Relaxed structures: Mg6Ni2Ag

In Mg6Ni2Ag, a fraction x of the Mg atoms was replaced by Li. Every composition used one cell of 18 atoms with 12 of these sites, and the atoms and the lattice relaxed.

Mg6Ni2Ag (C2/m), relaxed in PBEsol:
{"group": "C2/m", "cell": {"a": 7.881, "b": 4.566, "c": 8.49, "beta": 90.14}, "sites": [["Ag", "2a", 0, 0, 0], ["Mg", "4i", 0.0001, 0, 0.3079], ["Mg", "4i", 0.1666, 0.5, 0.4442], ["Mg", "4i", 0.1667, 0.5, 0.0989], ["Ni", "4i", 0.1662, 0.5, 0.7606]]}

Mg6Ni2Ag (C2/m), relaxed in r2SCAN:
{"group": "C2/m", "cell": {"a": 7.913, "b": 4.581, "c": 8.509, "beta": 90.09}, "sites": [["Ag", "2a", 0, 0, 0], ["Mg", "4i", 0.0001, 0, 0.3084], ["Mg", "4i", 0.1666, 0.5, 0.4445], ["Mg", "4i", 0.1667, 0.5, 0.0994], ["Ni", "4i", 0.1663, 0.5, 0.7606]]}

Li2Mg4Ni2Ag (Cm), relaxed in PBEsol:
{"group": "Cm", "cell": {"a": 7.713, "b": 4.438, "c": 8.331, "beta": 90.1}, "sites": [["Ag", "2a", 0.0004, 0, 0.0033], ["Li", "2a", 0.1667, 0.5, 0.8952], ["Li", "2a", 0.3333, 0, 0.4469], ["Mg", "2a", 0.0001, 0, 0.3191], ["Mg", "2a", 0.1668, 0.5, 0.5467], ["Mg", "2a", 0.3334, 0, 0.1027], ["Mg", "2a", 0.4999, 0.5, 0.6953], ["Ni", "2a", 0.1668, 0.5, 0.2235], ["Ni", "2a", 0.3327, 0, 0.7673]]}

Li2Mg4Ni2Ag (Cm), relaxed in r2SCAN:
{"group": "Cm", "cell": {"a": 7.744, "b": 4.458, "c": 8.365, "beta": 90.05}, "sites": [["Ag", "2a", 0.0004, 0, 0.003], ["Li", "2a", 0.1667, 0.5, 0.8948], ["Li", "2a", 0.3333, 0, 0.447], ["Mg", "2a", 0.0001, 0, 0.3188], ["Mg", "2a", 0.1667, 0.5, 0.5463], ["Mg", "2a", 0.3334, 0, 0.1038], ["Mg", "2a", 0.4998, 0.5, 0.6951], ["Ni", "2a", 0.1669, 0.5, 0.2244], ["Ni", "2a", 0.3326, 0, 0.7668]]}

Li11MgNi4Ag2 (Cm), relaxed in r2SCAN:
{"group": "Cm", "cell": {"a": 17.149, "b": 4.345, "c": 7.301, "beta": 112.42}, "sites": [["Ag", "2a", 0.0086, 0, 0.0192], ["Ag", "2a", 0.4971, 0, 0.493], ["Li", "2a", 0.0509, 0.5, 0.8829], ["Li", "2a", 0.0549, 0, 0.3979], ["Li", "2a", 0.1563, 0.5, 0.6575], ["Li", "2a", 0.1652, 0, 0.1703], ["Li", "2a", 0.2133, 0, 0.5561], ["Li", "2a", 0.2167, 0.5, 0.0439], ["Li", "2a", 0.2764, 0, 0.9303], ["Li", "2a", 0.3413, 0, 0.3183], ["Li", "2a", 0.3484, 0.5, 0.8592], ["Li", "2a", 0.4434, 0, 0.1012], ["Li", "2a", 0.4521, 0.5, 0.6273], ["Mg", "2a", 0.2828, 0.5, 0.4505], ["Ni", "2a", 0.1109, 0.5, 0.2793], ["Ni", "2a", 0.111, 0, 0.7884], ["Ni", "2a", 0.3789, 0, 0.6883], ["Ni", "2a", 0.3916, 0.5, 0.2364]]}

Li6Ni2Ag (C2/m), relaxed in PBEsol:
{"group": "C2/m", "cell": {"a": 7.304, "b": 4.219, "c": 7.851, "beta": 90.06}, "sites": [["Ag", "2a", 0, 0, 0], ["Li", "4i", 0.0001, 0, 0.6827], ["Li", "4i", 0.1666, 0.5, 0.8876], ["Li", "4i", 0.1667, 0.5, 0.5581], ["Ni", "4i", 0.1665, 0.5, 0.2149]]}
